Computed properties of V4Zn4Co (I4/mmm)

This crystal was modelled from V4Co5 (I4/mmm) by replacing 80% of the Co by Ni in an ordered pattern, then replacing Ni by Zn.

We optimised the atoms and lattice with plane-wave r2SCAN in VASP, keeping the symmetry. We then ran vdW-DF-cx (VASP) on the result. For comparison we relaxed it with PBEsol (Quantum ESPRESSO).

Computing times, on virtual CPUs of a shared Intel Xeon server
Method | k-points | One run
r2SCAN (VASP) | 10×10×10 | not given
r2SCAN (GPAW) | 10×10×10 | 28 min on 8 CPUs
PBEsol (Quantum ESPRESSO) | 10×10×10 | not given
vdW-DF-cx (VASP) | 10×10×10 | not given
OFR2 (VASP) | 10×10×10 | not given
One run is the wall time to compute the 9-atom cell from scratch, at fixed geometry with those k-points, plus any analysis of its bands, orbitals and charges, which differs between methods.

The cell's proportions changed by 26% as it relaxed. The properties listed below are for a state with no moment on Co. The density of states is a broadened average over interpolated bands, and can be 20% or more from the value at the Fermi level itself.

{"space_group": "I4/mmm (No. 139)", "abc_angstrom": [8.746, 8.746, 3.094], "angles": [90, 90, 90], "sites": [["V", "8i", 0, 0.3435, 0], ["Co", "2a", 0, 0, 0], ["Zn", "8h", 0.3377, 0.3377, 0]]}

Formation energy (eV/atom): r2SCAN gives −0.005, PBEsol gives −0.018
Volume per atom (Å³): r2SCAN gives 13.15, PBEsol gives 12.84
Density of states at E_F (states/eV per atom): r2SCAN gives 0.63, PBEsol gives 0.68, vdW-DF-cx gives 0.73

It has no band gap in r2SCAN, and the states at the Fermi level are mainly V d and Co d. The machine-learned potential SevenNet-0 has no result, as it relaxes the parent to another structure.